Monoclinic KH2PO3Te from first principles

This crystal was modelled from KH2PO3S (Cm) by replacing S by Te.

How was it computed?
Structure relaxed by PBEsol in the program VASP. Also run on that structure: G0W0@PBE (VASP) and r2SCAN (GPAW). Relaxed separately: the machine-learned potential SevenNet-l3i5+D3(BJ).

Computing times, on virtual CPUs of a shared Intel Xeon server
Method | k-points | One run
PBEsol (VASP) | 5×5×4 | not given
r2SCAN (GPAW) | 5×5×4 | 3.6 min on 2 CPUs
HSE06@PBE (GPAW) | 3×3×2 | 55 s on 2 CPUs
G0W0@PBE (VASP) | 3×3×2 | not given
SevenNet-l3i5+D3(BJ) | n/a | under 1 s on 1 CPU
One run is the wall time to compute the 8-atom cell from scratch, at fixed geometry with those k-points, plus any analysis of its bands, orbitals and charges, which differs between methods.

The G0W0@PBE gap is rough, as its k-mesh is coarse. Spin-orbit coupling is left out of the properties listed below, though the crystal holds Te. The formation energy's elemental references include orthorhombic P.

Where are the atoms?
Monoclinic, Cm (No. 8), with a = 6.661 Å, b = 6.381 Å, c = 6.429 Å, β = 107.8°
H 4b (0.021, 0.186, 0.197)
O 2a (0.112, 0, 0.132), 4b (0.456, 0.195, 0.271)
P 2a (0.344, 0, 0.129)
Te 2a (0.391, 0, 0.778)
K 2a (0.834, 0, 0.568)

K has 4 O at 2.93 to 3.00 Å.

What is known of its stability?
At 0 K, PBEsol finds no imaginary vibration at the zone centre.

What does the calculation predict?
Property | Method and value
Band gap (eV) | PBEsol gives 2.94, G0W0@PBE gives 5.32, r2SCAN gives 3.49
Formation energy (eV/atom) | PBEsol gives −1.445, SevenNet-l3i5+D3(BJ) gives −1.389
Volume per atom (Å³) | PBEsol gives 16.26, SevenNet-l3i5+D3(BJ) gives 16.18
Mean static permittivity | PBEsol gives 7.3
Bulk modulus (GPa) | PBEsol gives 20, SevenNet-l3i5+D3(BJ) gives 18
Harmonic-mean electron mass (m_e) | PBEsol gives 0.597
Mean electronic permittivity | PBEsol gives 3.35
Shear modulus (GPa) | PBEsol gives 13, SevenNet-l3i5+D3(BJ) gives 12

In PBEsol the gap is indirect; the valence edge is mainly Te p.